Computed properties of Hf3TaTi4 (P4/mmm)

Hf3TaTi4 was modelled from Hf3TaMn4 (P4/mmm) by replacing Mn by Ti.

How was it computed?
Quantum ESPRESSO relaxed the cell in PBEsol, with GBRV 1.5 ultrasoft PBEsol pseudopotentials, cutoffs of 50 Ry for the orbitals and 400 Ry for the density, and Gaussian smearing of 0.1 eV. A copy was also relaxed with the machine-learned potential MACE-MPA-0.

Computing times, on virtual CPUs of a shared Intel Xeon server
Method | k-points | One run
PBEsol (Quantum ESPRESSO) | 11×11×3 | 4.1 min on 8 CPUs
MACE-MPA-0 | n/a | under 1 s on 1 CPU
One run is the wall time to compute the 8-atom cell from scratch, at fixed geometry with those k-points, plus any analysis of its bands, orbitals and charges, which differs between methods.

A machine-learned potential finds that this structure, once disturbed, distorts and gains at least 45 meV per atom. The density of states is a broadened average over interpolated bands, and can be 20% or more from the value at the Fermi level itself.

What does the calculation predict?
Property | PBEsol | MACE-MPA-0
Formation energy (eV/atom) | 0.094 | 0.107
Volume per atom (Å³) | 18.56 | 19.49
Density of states at E_F (states/eV per atom) | 1.54 | n/a

It has no band gap in PBEsol, and the states at the Fermi level are mainly Ti d and Hf d.

What is known of its stability?
At 0 K, MACE-MPA-0 finds almost no stiffness against one strain. In PBEsol it is unstable against its elements.

Where are the atoms?
data_Hf3TaTi4
_symmetry_space_group_name_H-M 'P4/mmm'
_symmetry_Int_Tables_number 123
_cell_length_a 3.461
_cell_length_b 3.461
_cell_length_c 12.396
_cell_angle_alpha 90
_cell_angle_beta 90
_cell_angle_gamma 90
loop_
_atom_site_label
_atom_site_fract_x
_atom_site_fract_y
_atom_site_fract_z
Ti1 0.5 0.5 0.1148
Ti2 0.5 0.5 0.3921
Hf1 0 0 0
Hf2 0 0 0.2533
Ta1 0 0 0.5